Crystal record: CdMg3Zn2Se6 (P3m1)

This crystal was modelled from CdZn5O6 (P3m1; itself made from ZnO by substitution) by replacing O by S, then replacing S by Se, then replacing 60% of the Zn by Mg in an ordered pattern.

LDA: plane-wave DFT (our DFT code), gave the structure
HSE03: hybrid DFT (VASP), at the LDA geometry
SevenNet-0: machine-learned potential, relaxed for itself

Computing times, on virtual CPUs of a shared Intel Xeon (Granite Rapids) server
Method | k-points | One run
LDA (our DFT code) | 7×7×1 | 2 min on 1 CPU
r2SCAN+D4 (our DFT code) | 7×7×1 | 89 s on 1 CPU
HSE03 (VASP) | 4×4×1 | not given
SevenNet-0 | n/a | under 1 s on 1 CPU
One run is the wall time to compute the 12-atom cell from scratch, at fixed geometry with those k-points, plus any analysis of its bands, orbitals and charges, which differs between methods.

Band gap (eV): LDA gives 1.21, HSE03 gives 2.30
Formation energy (eV/atom): LDA gives −0.910, SevenNet-0 gives −0.956
Volume per atom (Å³): LDA gives 24.33, SevenNet-0 gives 26.35
Bulk modulus (GPa): LDA gives 57, SevenNet-0 gives 47
Harmonic-mean electron mass (m_e): LDA gives 0.121
Harmonic-mean hole mass (m_e): LDA gives 0.42

In LDA the gap is direct; the valence edge is mainly Se p; the conduction edge is mainly Zn s and Se s.

At 0 K, LDA finds no imaginary vibration at the zone centre. Its LDA energy of mixing from CdZn5Se6 and CdMg5Se6 in the P3m1 structure is +15 meV/atom.

The crystal is trigonal (P3m1). Its primitive cell in extended XYZ format, in Å:
12
Lattice="4.0896 0 0 -2.0448 3.5417 0 0 0 20.158" pbc="T T T"
Se 2.045 1.181 5.767
Se 0 2.361 2.36
Se 2.045 1.181 12.793
Se 0 2.361 9.368
Se 2.045 1.181 19.366
Se 0 2.361 15.944
Mg 2.045 1.181 3.223
Mg 2.045 1.181 10.237
Mg 2.045 1.181 16.81
Zn 0 2.361 20.103
Zn 0 2.361 13.529
Cd 0 2.361 6.781

Mg has 4 Se at 2.51 to 2.56 Å; Zn has 4 Se at 2.41 to 2.47 Å; Cd has 4 Se at 2.57 to 2.59 Å.